Relaxed structures: Mg2ZrO4

Films of Mg2ZrO4 with (010) faces were cut to different thicknesses. Each has the bulk's composition, and bare surfaces. Indices refer to the conventional cell of the ordered crystal (C2/m). The in-plane lattice was held at the bulk's, and all atoms relaxed.

Mg2ZrO4 (C2/m), relaxed in HSE06:
{"group": "C2/m", "cell": {"a": 10.962, "b": 3.326, "c": 5.14, "beta": 106.29}, "sites": [["Mg", "4i", 0.1458, 0.5, 0.5209], ["O", "4i", 0.052, 0.5, 0.794], ["O", "4i", 0.1626, 0, 0.3239], ["Zr", "2a", 0, 0, 0]]}

Mg2ZrO4 (C2/m), relaxed in r2SCAN+rVV10:
{"group": "C2/m", "cell": {"a": 10.92, "b": 3.327, "c": 5.14, "beta": 106.07}, "sites": [["Mg", "4i", 0.1452, 0.5, 0.5181], ["O", "4i", 0.0513, 0.5, 0.7911], ["O", "4i", 0.1639, 0, 0.3221], ["Zr", "2a", 0, 0, 0]]}

The (010) surface of Mg2ZrO4 (C2/m), 5.0 Å film, relaxed in HSE06:
21
Lattice="10.7235 -0.0118 0 -0.9843 5.045 0 0 0 16.3226" pbc="T T F"
O 6.639 1.727 6.342
O 3.101 3.306 6.342
O 0.209 1.358 6.613
Mg 8.986 1.879 6.569
Zr 4.87 2.517 6.635
Mg 0.753 3.154 6.569
O 9.53 3.675 6.613
Zr 0 0 8.161
Mg 6.821 0.702 8.161
O 8.686 0.761 8.161
O 4.565 1.219 8.161
O 5.174 3.814 8.161
O 1.053 4.272 8.161
Mg 2.918 4.331 8.161
O 0.209 1.358 9.71
Zr 4.87 2.517 9.687
O 9.53 3.675 9.71
Mg 8.986 1.879 9.753
Mg 0.753 3.154 9.753
O 6.639 1.727 9.98
O 3.101 3.306 9.98

The (010) surface of Mg2ZrO4 (C2/m), 5.0 Å film, relaxed in PBEsol:
21
Lattice="10.7447 -0.0002 0 -0.9808 5.0457 0 0 0 16.3226" pbc="T T F"
O 6.664 1.743 6.34
O 3.1 3.303 6.34
O 0.215 1.354 6.607
Mg 9.001 1.886 6.565
Zr 4.882 2.523 6.638
Mg 0.763 3.16 6.565
O 9.549 3.692 6.607
Zr 0 0 8.161
Mg 6.832 0.718 8.161
O 8.703 0.759 8.161
O 4.58 1.222 8.161
O 5.184 3.824 8.161
O 1.06 4.286 8.161
Mg 2.932 4.328 8.161
O 0.215 1.354 9.715
Zr 4.882 2.523 9.685
O 9.549 3.692 9.715
Mg 9.001 1.886 9.758
Mg 0.763 3.16 9.758
O 6.664 1.743 9.983
O 3.1 3.303 9.983

The (010) surface of Mg2ZrO4 (C2/m), 5.0 Å film, relaxed in r2SCAN:
21
Lattice="10.7271 -0.0325 0 -0.9944 5.0526 0 0 0 16.3226" pbc="T T F"
O 6.65 1.717 6.344
O 3.083 3.304 6.344
O 0.209 1.363 6.607
Mg 8.979 1.857 6.563
Zr 4.866 2.51 6.629
Mg 0.753 3.163 6.563
O 9.524 3.657 6.607
Zr 0 0 8.161
Mg 6.817 0.693 8.161
O 8.684 0.741 8.161
O 4.569 1.205 8.161
O 5.163 3.815 8.161
O 1.049 4.279 8.161
Mg 2.915 4.327 8.161
O 0.209 1.363 9.716
Zr 4.866 2.51 9.694
O 9.524 3.657 9.716
Mg 8.979 1.857 9.76
Mg 0.753 3.163 9.76
O 6.65 1.717 9.979
O 3.083 3.304 9.979

The (010) surface of Mg2ZrO4 (C2/m), 5.0 Å film, relaxed in r2SCAN+rVV10:
21
Lattice="10.7043 -0.0418 0 -0.9967 5.0424 0 0 0 16.3226" pbc="T T F"
O 6.637 1.705 6.345
O 3.071 3.296 6.345
O 0.21 1.36 6.606
Mg 8.956 1.841 6.561
Zr 4.854 2.5 6.628
Mg 0.751 3.16 6.561
O 9.498 3.641 6.606
Zr 0 0 8.161
Mg 6.8 0.686 8.161
O 8.665 0.727 8.161
O 4.558 1.198 8.161
O 5.149 3.803 8.161
O 1.043 4.273 8.161
Mg 2.908 4.314 8.161
O 0.21 1.36 9.717
Zr 4.854 2.5 9.694
O 9.498 3.641 9.717
Mg 8.956 1.841 9.762
Mg 0.751 3.16 9.762
O 6.637 1.705 9.977
O 3.071 3.296 9.977

The (010) surface of Mg2ZrO4 (C2/m), 6.6 Å film, relaxed in HSE06:
28
Lattice="10.7235 -0.0118 0 -0.9843 5.045 0 0 0 17.9839" pbc="T T F"
O 6.717 1.827 6.427
O 3.022 3.206 6.427
O 0.179 1.384 6.464
Mg 8.771 1.932 6.506
Mg 0.968 3.101 6.506
O 9.561 3.649 6.464
Zr 4.87 2.517 6.859
Zr 0 0 7.794
O 8.772 0.759 8.108
O 0.967 4.274 8.108
Mg 6.789 0.676 8.172
O 4.604 1.166 8.224
O 5.135 3.867 8.224
Mg 2.95 4.357 8.172
O 0.265 1.35 9.76
Mg 8.804 1.829 9.812
Mg 0.935 3.204 9.812
O 9.474 3.683 9.76
O 6.821 1.746 9.876
O 2.918 3.288 9.876
Zr 4.87 2.517 10.19
Zr 0 0 11.125
Mg 6.822 0.573 11.478
O 4.691 1.132 11.519
O 5.048 3.901 11.519
Mg 2.917 4.461 11.478
O 8.876 0.678 11.557
O 0.863 4.355 11.557

The (010) surface of Mg2ZrO4 (C2/m), 6.6 Å film, relaxed in PBEsol:
28
Lattice="10.7447 -0.0002 0 -0.9808 5.0457 0 0 0 17.9839" pbc="T T F"
O 6.736 1.841 6.43
O 3.028 3.204 6.43
O 0.176 1.384 6.454
Mg 8.793 1.938 6.504
Mg 0.971 3.108 6.504
O 9.588 3.662 6.454
Zr 4.882 2.523 6.866
Zr 0 0 7.794
O 8.788 0.755 8.108
O 0.976 4.291 8.108
Mg 6.799 0.686 8.175
O 4.619 1.171 8.237
O 5.145 3.875 8.237
Mg 2.965 4.359 8.175
O 0.263 1.352 9.747
O 9.501 3.694 9.747
Mg 8.827 1.836 9.809
Mg 0.936 3.209 9.809
O 6.839 1.768 9.876
O 2.925 3.278 9.876
Zr 4.882 2.523 10.19
Zr 0 0 11.118
Mg 6.834 0.585 11.48
O 4.706 1.139 11.53
O 5.058 3.907 11.53
Mg 2.93 4.461 11.48
O 8.891 0.682 11.554
O 0.873 4.364 11.554

The (010) surface of Mg2ZrO4 (C2/m), 6.6 Å film, relaxed in r2SCAN:
28
Lattice="10.7271 -0.0325 0 -0.9944 5.0526 0 0 0 17.9839" pbc="T T F"
O 6.725 1.813 6.425
O 3.008 3.207 6.425
O 0.172 1.388 6.454
Mg 8.776 1.908 6.5
Mg 0.957 3.112 6.5
O 9.561 3.632 6.454
Zr 4.866 2.51 6.85
Zr 0 0 7.794
O 8.77 0.739 8.109
O 0.963 4.281 8.109
Mg 6.786 0.668 8.171
O 4.606 1.155 8.225
O 5.127 3.865 8.225
Mg 2.946 4.352 8.171
O 0.261 1.355 9.759
Mg 8.807 1.81 9.813
Mg 0.926 3.211 9.813
O 9.472 3.665 9.759
O 6.824 1.739 9.875
O 2.909 3.282 9.875
Zr 4.866 2.51 10.19
Zr 0 0 11.134
Mg 6.817 0.569 11.484
O 4.694 1.122 11.53
O 5.038 3.898 11.53
Mg 2.915 4.451 11.484
O 8.869 0.664 11.559
O 0.864 4.356 11.559

The (010) surface of Mg2ZrO4 (C2/m), 6.6 Å film, relaxed in r2SCAN+rVV10:
28
Lattice="10.7043 -0.0418 0 -0.9967 5.0424 0 0 0 17.9839" pbc="T T F"
O 6.709 1.8 6.427
O 2.998 3.201 6.427
O 0.17 1.385 6.456
Mg 8.759 1.891 6.499
Mg 0.949 3.11 6.499
O 9.537 3.615 6.456
Zr 4.854 2.5 6.851
Zr 0 0 7.799
O 8.749 0.725 8.112
O 0.959 4.275 8.112
Mg 6.77 0.662 8.174
O 4.595 1.149 8.229
O 5.113 3.852 8.229
Mg 2.938 4.339 8.174
O 0.259 1.351 9.755
Mg 8.788 1.797 9.81
Mg 0.919 3.204 9.81
O 9.448 3.649 9.755
O 6.809 1.733 9.872
O 2.898 3.267 9.872
Zr 4.854 2.5 10.185
Zr 0 0 11.133
Mg 6.8 0.568 11.485
O 4.683 1.115 11.528
O 5.024 3.886 11.528
Mg 2.908 4.433 11.485
O 8.849 0.659 11.557
O 0.859 4.342 11.557

The (010) surface of Mg2ZrO4 (C2/m), 8.3 Å film, relaxed in HSE06:
35
Lattice="10.7235 -0.0118 0 -0.9843 5.045 0 0 0 19.6452" pbc="T T F"
O 6.685 1.771 6.346
O 3.054 3.262 6.346
O 0.194 1.366 6.605
Mg 8.906 1.903 6.551
Mg 0.833 3.13 6.551
O 9.546 3.668 6.605
Zr 4.87 2.517 6.691
Zr 0 0 8.052
Mg 6.839 0.667 8.095
O 8.739 0.767 8.136
O 4.561 1.208 8.144
O 5.178 3.825 8.144
O 1 4.266 8.136
Mg 2.9 4.366 8.095
O 0.256 1.316 9.823
O 6.711 1.681 9.823
Mg 8.916 1.846 9.823
Zr 4.87 2.517 9.823
Mg 0.823 3.187 9.823
O 3.028 3.352 9.823
O 9.483 3.717 9.823
O 8.739 0.767 11.51
O 4.561 1.208 11.501
O 5.178 3.825 11.501
O 1 4.266 11.51
Zr 0 0 11.593
Mg 6.839 0.667 11.551
Mg 2.9 4.366 11.551
O 0.194 1.366 13.04
Zr 4.87 2.517 12.954
O 9.546 3.668 13.04
Mg 8.906 1.903 13.095
Mg 0.833 3.13 13.095
O 6.685 1.771 13.299
O 3.054 3.262 13.299

The (010) surface of Mg2ZrO4 (C2/m), 8.3 Å film, relaxed in PBEsol:
35
Lattice="10.7447 -0.0002 0 -0.9808 5.0457 0 0 0 19.6452" pbc="T T F"
O 6.707 1.788 6.344
O 3.057 3.257 6.344
Mg 8.924 1.909 6.548
Mg 0.839 3.137 6.548
O 0.197 1.364 6.601
O 9.567 3.682 6.601
Zr 4.882 2.523 6.695
Zr 0 0 8.056
Mg 6.847 0.681 8.094
O 8.754 0.764 8.137
O 4.581 1.209 8.149
O 5.183 3.837 8.149
O 1.01 4.281 8.137
Mg 2.917 4.365 8.094
O 0.256 1.314 9.823
O 6.736 1.707 9.823
Mg 8.935 1.856 9.823
Zr 4.882 2.523 9.823
Mg 0.828 3.189 9.823
O 3.028 3.338 9.823
O 9.507 3.732 9.823
O 8.754 0.764 11.508
O 4.581 1.209 11.496
O 5.183 3.837 11.496
O 1.01 4.281 11.508
Zr 0 0 11.589
Mg 6.847 0.681 11.551
Mg 2.917 4.365 11.551
O 0.197 1.364 13.044
Zr 4.882 2.523 12.95
O 9.567 3.682 13.044
Mg 8.924 1.909 13.097
Mg 0.839 3.137 13.097
O 6.707 1.788 13.301
O 3.057 3.257 13.301

The (010) surface of Mg2ZrO4 (C2/m), 8.3 Å film, relaxed in r2SCAN:
35
Lattice="10.7271 -0.0325 0 -0.9944 5.0526 0 0 0 19.6452" pbc="T T F"
O 6.695 1.762 6.343
O 3.038 3.259 6.343
Mg 8.903 1.881 6.542
Mg 0.83 3.139 6.542
O 0.191 1.37 6.594
O 9.541 3.65 6.594
Zr 4.866 2.51 6.679
Zr 0 0 8.049
Mg 6.834 0.66 8.093
O 8.735 0.747 8.134
O 4.567 1.193 8.14
O 5.166 3.827 8.14
O 0.997 4.273 8.134
Mg 2.899 4.36 8.093
O 0.254 1.322 9.823
O 6.718 1.676 9.823
Mg 8.913 1.826 9.823
Zr 4.866 2.51 9.823
Mg 0.819 3.194 9.823
O 3.015 3.344 9.823
O 9.478 3.698 9.823
O 8.735 0.747 11.511
O 4.567 1.193 11.506
O 5.166 3.827 11.506
O 0.997 4.273 11.511
Zr 0 0 11.596
Mg 6.834 0.66 11.553
Mg 2.899 4.36 11.553
Zr 4.866 2.51 12.966
O 0.191 1.37 13.051
Mg 8.903 1.881 13.103
Mg 0.83 3.139 13.103
O 9.541 3.65 13.051
O 6.695 1.762 13.302
O 3.038 3.259 13.302

The (010) surface of Mg2ZrO4 (C2/m), 8.3 Å film, relaxed in r2SCAN+rVV10:
35
Lattice="10.7043 -0.0418 0 -0.9967 5.0424 0 0 0 19.6452" pbc="T T F"
O 6.681 1.75 6.346
O 3.026 3.25 6.346
Mg 8.882 1.864 6.543
Mg 0.826 3.136 6.543
O 0.192 1.367 6.596
O 9.515 3.633 6.596
Zr 4.854 2.5 6.681
Zr 0 0 8.054
Mg 6.815 0.654 8.096
O 8.715 0.733 8.138
O 4.558 1.185 8.143
O 5.149 3.816 8.143
O 0.993 4.267 8.138
Mg 2.892 4.347 8.096
O 0.254 1.32 9.823
O 6.706 1.672 9.823
Mg 8.89 1.814 9.823
Zr 4.854 2.5 9.823
Mg 0.818 3.187 9.823
O 3.002 3.328 9.823
O 9.454 3.681 9.823
Mg 6.815 0.654 11.549
O 8.715 0.733 11.507
O 4.558 1.185 11.503
O 5.149 3.816 11.503
O 0.993 4.267 11.507
Mg 2.892 4.347 11.549
Zr 0 0 11.592
O 0.192 1.367 13.049
Zr 4.854 2.5 12.965
O 9.515 3.633 13.049
Mg 8.882 1.864 13.103
Mg 0.826 3.136 13.103
O 6.681 1.75 13.299
O 3.026 3.25 13.299
